Relaxed structures: ZnNbF6

Biaxial strain was applied to ZnNbF6 in the (0001) plane. Positive strain is tensile. The atoms and the rest of the lattice relaxed, so that the only stress is the imposed one.

ZnNbF6 (P312), relaxed in OFR2 (VASP):
{"group": "P312", "cell": {"a": 4.93, "c": 4.785}, "sites": [["F", "6l", 0.0171, 0.3385, 0.2532], ["Nb", "1d", "1/3", "2/3", 0.5], ["Zn", "1a", 0, 0, 0]]}

ZnNbF6 (P312), +0.8% biaxial strain in the (0001) plane, relaxed in r2SCAN (our DFT code):
{"group": "P312", "cell": {"a": 4.998, "c": 4.767}, "sites": [["F", "6l", 0.0235, 0.3384, 0.2523], ["Nb", "1d", "1/3", "2/3", 0.5], ["Zn", "1a", 0, 0, 0]]}

ZnNbF6 (P312), +0.8% biaxial strain in the (0001) plane, relaxed in PBEsol (our DFT code):
{"group": "P312", "cell": {"a": 5.029, "c": 4.749}, "sites": [["F", "6l", 0.0265, 0.3395, 0.2533], ["Nb", "1d", "1/3", "2/3", 0.5], ["Zn", "1a", 0, 0, 0]]}

ZnNbF6 (P312), +1.6% biaxial strain in the (0001) plane, relaxed in r2SCAN (our DFT code):
{"group": "P312", "cell": {"a": 5.037, "c": 4.737}, "sites": [["F", "6l", 0.0261, 0.3387, 0.2521], ["Nb", "1d", "1/3", "2/3", 0.5], ["Zn", "1a", 0, 0, 0]]}

ZnNbF6 (P312), +1.6% biaxial strain in the (0001) plane, relaxed in PBEsol (our DFT code):
{"group": "P312", "cell": {"a": 5.069, "c": 4.72}, "sites": [["F", "6l", 0.0292, 0.3399, 0.253], ["Nb", "1d", "1/3", "2/3", 0.5], ["Zn", "1a", 0, 0, 0]]}

ZnNbF6 (P312), +2.4% biaxial strain in the (0001) plane, relaxed in r2SCAN (our DFT code):
{"group": "P312", "cell": {"a": 5.077, "c": 4.707}, "sites": [["F", "6l", 0.0285, 0.3389, 0.2521], ["Nb", "1d", "1/3", "2/3", 0.5], ["Zn", "1a", 0, 0, 0]]}

ZnNbF6 (P312), +2.4% biaxial strain in the (0001) plane, relaxed in PBEsol (our DFT code):
{"group": "P312", "cell": {"a": 5.109, "c": 4.692}, "sites": [["F", "6l", 0.0319, 0.3403, 0.2528], ["Nb", "1d", "1/3", "2/3", 0.5], ["Zn", "1a", 0, 0, 0]]}

ZnNbF6 (P312), +2.4% biaxial strain in the (0001) plane, relaxed in LDA (GPAW):
{"group": "P312", "cell": {"a": 4.945, "c": 4.608}, "sites": [["F", "6l", 0.0211, 0.3384, 0.2517], ["Nb", "1d", "1/3", "2/3", 0.5], ["Zn", "1a", 0, 0, 0]]}

ZnNbF6 (P312), +2.4% biaxial strain in the (0001) plane, relaxed in OFR2 (VASP):
{"group": "P312", "cell": {"a": 5.05, "c": 4.69}, "sites": [["F", "6l", 0.0247, 0.3397, 0.2522], ["Nb", "1d", "1/3", "2/3", 0.5], ["Zn", "1a", 0, 0, 0]]}

ZnNbF6 (P312), +2.4% biaxial strain in the (0001) plane, other dimensions held, relaxed in r2SCAN (our DFT code):
{"group": "P312", "cell": {"a": 5.077, "c": 4.797}, "sites": [["F", "6l", 0.0325, 0.339, 0.253], ["Nb", "1d", "1/3", "2/3", 0.5], ["Zn", "1a", 0, 0, 0]]}

ZnNbF6 (P312), +2.4% biaxial strain in the (0001) plane, other dimensions held, relaxed in PBEsol (our DFT code):
{"group": "P312", "cell": {"a": 5.109, "c": 4.777}, "sites": [["F", "6l", 0.0357, 0.3401, 0.2539], ["Nb", "1d", "1/3", "2/3", 0.5], ["Zn", "1a", 0, 0, 0]]}
